Monoclinic In3Ga3As4PSb from first principles

This crystal was built from In3Ga3As5Sb (Pm; itself made from InGaAs2 by substitution) by replacing 20% of the As by P in an ordered pattern.

How was it computed?
VASP relaxed the cell in PBE, with PBE PAW potentials (P, Ga_d, As, In_d, Sb), a 450 eV cutoff, Gaussian smearing of 0.02 eV. A copy was also relaxed with the machine-learned potential PET-OMat-S.

Computing times, on virtual CPUs of a shared server
Method | k-points | One run
PBE (VASP) | 3×6×3 | 4.4 min on 1 CPU
HSE03 (VASP) | 2×3×1 | 8.7 min on 1 CPU
PET-OMat-S | n/a | under 1 s on 1 CPU
One run is the wall time to compute the 12-atom cell from scratch, at fixed geometry with those k-points, plus any analysis of its bands, orbitals and charges, which differs between methods.

The formation energy's elemental references include orthorhombic P.

Where are the atoms?
The crystal is monoclinic (Pm). Its primitive cell in POSCAR format:
In3Ga3As4PSb
1.0
-0.051 0 -7.3818
0 4.2403 0
10.4029 0 -0.0112
Ga P As In Sb
3 1 4 3 1
Direct
0.153 0.5 0.1752
0.5085 0.5 0.4931
0.8339 0.5 0.8358
0.6555 0 0.4237
0.8433 0.5 0.0806
0.9843 0 0.7566
0.1767 0.5 0.4161
0.5185 0.5 0.7353
0.6779 0 0.1773
0.9906 0 0.5011
0.3351 0 0.8178
0.3227 0 0.0875

What is known of its stability?
At 0 K, PET-OMat-S finds no imaginary vibration in a supercell of 24 atoms. Its PBE energy of mixing from In3Ga3As5Sb and In3Ga3P5Sb in the Pm structure is +3 meV/atom.

What does the calculation predict?
Property | Method and value
Formation energy (eV/atom) | PBE gives −0.231, PET-OMat-S gives −0.226
Volume per atom (Å³) | PBE gives 27.14, PET-OMat-S gives 27.17
Bulk modulus (GPa) | PET-OMat-S gives 52

It has no band gap in PBE. The tight-binding model GFN1-xTB has no result, as it failed a test of convergence.